Relaxed structures: VFeIrNi

Biaxial strain was applied to VFeIrNi in the (001) plane. Positive strain is tensile. Indices refer to the conventional cell of the ordered crystal (Pmmm). On the tetragonal axes of the simpler crystal in which V and Fe aren't told apart, (001) is of the type {001}. The atoms and the rest of the lattice relaxed, so that the only stress is the imposed one.

VFeIrNi (Pmmm), spin-polarized, relaxed in r2SCAN (VASP) (doubtful):
{"group": "Pmmm", "cell": {"a": 3.656, "b": 3.66, "c": 3.722}, "sites": [["Fe", "1d", 0.5, 0, 0.5], ["Ir", "1f", 0.5, 0.5, 0], ["Ni", "1g", 0, 0.5, 0.5], ["V", "1a", 0, 0, 0]]}

VFeIrNi (Pmmm), -1% biaxial strain in the (001) plane, spin-polarized, relaxed in PBEsol (Quantum ESPRESSO) (doubtful):
{"group": "Pmmm", "cell": {"a": 3.556, "b": 3.61, "c": 3.683}, "sites": [["Fe", "1f", 0.5, 0.5, 0], ["Ir", "1d", 0.5, 0, 0.5], ["Ni", "1g", 0, 0.5, 0.5], ["V", "1a", 0, 0, 0]]}

VFeIrNi (Pmmm), -1% biaxial strain in the (001) plane, spin-polarized, relaxed in r2SCAN (VASP) (doubtful):
{"group": "Pmmm", "cell": {"a": 3.619, "b": 3.685, "c": 3.696}, "sites": [["Fe", "1f", 0.5, 0.5, 0], ["Ir", "1d", 0.5, 0, 0.5], ["Ni", "1g", 0, 0.5, 0.5], ["V", "1a", 0, 0, 0]]}

VFeIrNi (Pmmm), -0.5% biaxial strain in the (001) plane, spin-polarized, relaxed in PBEsol (Quantum ESPRESSO) (doubtful):
{"group": "Pmmm", "cell": {"a": 3.574, "b": 3.628, "c": 3.666}, "sites": [["Fe", "1f", 0.5, 0.5, 0], ["Ir", "1d", 0.5, 0, 0.5], ["Ni", "1g", 0, 0.5, 0.5], ["V", "1a", 0, 0, 0]]}

VFeIrNi (Pmmm), -0.5% biaxial strain in the (001) plane, spin-polarized, relaxed in r2SCAN (VASP) (doubtful):
{"group": "Pmmm", "cell": {"a": 3.637, "b": 3.678, "c": 3.704}, "sites": [["Fe", "1d", 0.5, 0, 0.5], ["Ir", "1f", 0.5, 0.5, 0], ["Ni", "1g", 0, 0.5, 0.5], ["V", "1a", 0, 0, 0]]}

VFeIrNi (Pmmm), +0.5% biaxial strain in the (001) plane, spin-polarized, relaxed in PBEsol (Quantum ESPRESSO) (doubtful):
{"group": "Pmmm", "cell": {"a": 3.61, "b": 3.633, "c": 3.664}, "sites": [["Fe", "1d", 0.5, 0, 0.5], ["Ir", "1f", 0.5, 0.5, 0], ["Ni", "1g", 0, 0.5, 0.5], ["V", "1a", 0, 0, 0]]}

VFeIrNi (Pmmm), +0.5% biaxial strain in the (001) plane, spin-polarized, relaxed in r2SCAN (VASP) (doubtful):
{"group": "Pmmm", "cell": {"a": 3.643, "b": 3.674, "c": 3.741}, "sites": [["Fe", "1g", 0, 0.5, 0.5], ["Ir", "1f", 0.5, 0.5, 0], ["Ni", "1d", 0.5, 0, 0.5], ["V", "1a", 0, 0, 0]]}

VFeIrNi (Pmmm), +1% biaxial strain in the (001) plane, spin-polarized, relaxed in PBEsol (Quantum ESPRESSO) (doubtful):
{"group": "Pmmm", "cell": {"a": 3.616, "b": 3.628, "c": 3.683}, "sites": [["Fe", "1g", 0, 0.5, 0.5], ["Ir", "1f", 0.5, 0.5, 0], ["Ni", "1d", 0.5, 0, 0.5], ["V", "1a", 0, 0, 0]]}

VFeIrNi (Pmmm), +1% biaxial strain in the (001) plane, spin-polarized, relaxed in r2SCAN (VASP) (doubtful):
{"group": "Pmmm", "cell": {"a": 3.626, "b": 3.692, "c": 3.759}, "sites": [["Fe", "1g", 0, 0.5, 0.5], ["Ir", "1f", 0.5, 0.5, 0], ["Ni", "1d", 0.5, 0, 0.5], ["V", "1a", 0, 0, 0]]}

VFeIrNi (Pmmm), +1% biaxial strain in the (001) plane, other dimensions held, spin-polarized, relaxed in PBEsol (Quantum ESPRESSO) (doubtful):
{"group": "Pmmm", "cell": {"a": 3.628, "b": 3.65, "c": 3.683}, "sites": [["Fe", "1d", 0.5, 0, 0.5], ["Ir", "1f", 0.5, 0.5, 0], ["Ni", "1g", 0, 0.5, 0.5], ["V", "1a", 0, 0, 0]]}

VFeIrNi (Pmmm), +1% biaxial strain in the (001) plane, other dimensions held, spin-polarized, relaxed in r2SCAN (VASP) (doubtful):
{"group": "Pmmm", "cell": {"a": 3.66, "b": 3.692, "c": 3.759}, "sites": [["Fe", "1g", 0, 0.5, 0.5], ["Ir", "1f", 0.5, 0.5, 0], ["Ni", "1d", 0.5, 0, 0.5], ["V", "1a", 0, 0, 0]]}
